Relaxed structures: TaSi5Ge6

One point defect at a time was put into TaSi5Ge6: Si-on-Ge antisite (site 1 of 3); Ta interstitial. The perfect cell has 24 atoms. Its lattice was held, and the atoms relaxed.

A neutral Si-on-Ge antisite (site 1 of 3) in TaSi5Ge6 (P-4m2), 24-atom cell, relaxed in PBEsol (GPAW):
24
Lattice="-3.9208 3.9208 0 -3.9208 -3.9208 0 3.9208 0 17.1988" pbc="T T T"
Ge -3.921 -1.96 1.374
Ge -3.921 1.96 1.374
Si -3.935 0 2.773
Si 0.014 0 2.773
Ge -1.96 0 4.147
Ge -5.881 0 4.194
Si -1.96 -1.94 5.586
Si -1.96 1.94 5.586
Ge -3.921 -1.96 7.009
Ge -3.921 1.96 7.009
Ta -4.299 0 8.6
Ta 0.378 0 8.6
Ge -1.96 0 9.883
Ge 1.96 0 10.578
Si -1.96 -1.775 11.619
Si -1.96 1.775 11.619
Ge 0 -1.96 13.026
Ge 0 1.96 13.026
Si -3.989 0 14.432
Si 0.068 0 14.432
Ge -1.96 0 15.764
Si 1.96 0 15.836
Si 1.96 -1.948 17.172
Si 1.96 1.948 17.172

A neutral Ta interstitial in TaSi5Ge6 (P-4m2), 24-atom cell, relaxed in PBEsol (GPAW):
{"group": "I-42m", "cell": {"a": 5.545, "c": 34.398}, "sites": [["Ge", "8i", 0.2258, 0.2258, 0.5482], ["Ge", "8i", 0.2384, 0.2384, 0.8715], ["Ge", "8i", 0.2454, 0.2454, 0.7095], ["Si", "4e", 0, 0, 0.0832], ["Si", "4e", 0, 0, 0.2487], ["Si", "4e", 0, 0, 0.4064], ["Si", "8h", 0, 0.5, 0.1691], ["Ta", "2a", 0, 0, 0], ["Ta", "4c", 0, 0.5, 0]]}
